Triclinic Cu2B2SSe3 from first principles

This crystal was modelled from Cu2B2SSe3 (C2) by rearranging the S and Se atoms into a pattern of space group P1.

How was it computed?
Structure relaxed by HSE06 in the program VASP. Relaxed separately: r2SCAN (VASP).

Computing times, on virtual CPUs of a shared AMD EPYC server
Method | k-points | One run
HSE06 (VASP) | 2×2×2 | 5.4 min on 12 CPUs
r2SCAN (VASP) | 4×4×4 | 3.6 min on 16 CPUs
One run is the wall time to compute the 16-atom cell from scratch, at fixed geometry with those k-points, plus any analysis of its bands, orbitals and charges, which differs between methods. Semilocal runs correct the energies, forces and stresses of HSE06 (VASP) for a coarse k-mesh, and a single run's time leaves them out.

The formation energy's elemental references include the S8 molecule. The HSE06 k-mesh is coarse, which can put its gap about 0.1 eV off.

Where are the atoms?
The crystal is triclinic, P1 (No. 1), with a = 5.988 Å, b = 5.989 Å, c = 7.432 Å, α = 89.4°, β = 89.4°, γ = 76.7°. Its sites are B (0.282, 0.487, 0.128), (0.770, 0.976, 0.643), (0.761, 0.498, 0.888), (0.271, 0.985, 0.383); S (0.613, 0.396, 0.099), (0.675, 0.832, 0.856); Se (0.123, 0.883, 0.612), (0.170, 0.838, 0.157), (0.674, 0.334, 0.661), (0.171, 0.336, 0.354), (0.117, 0.388, 0.910), (0.623, 0.886, 0.408); Cu (0.272, 0.480, 0.631), (0.757, 0.003, 0.119), (0.762, 0.478, 0.367), (0.290, 0.984, 0.882).

What does the calculation predict?
Band gap (eV): HSE06 gives 2.41, r2SCAN gives 1.69
Formation energy (eV/atom): HSE06 gives −0.293, r2SCAN gives −0.249
Volume per atom (Å³): HSE06 gives 16.21, r2SCAN gives 16.16

In HSE06 the gap is direct in this ordered cell; the valence edge is mainly Se p and Cu d.

What is known of its stability?
At 0 K, the machine-learned potential MACE-MPA-0+D3(BJ) finds no imaginary vibration in a supercell of 64 atoms. In HSE06 another ordering, of space group P1, lies 4 meV/atom lower.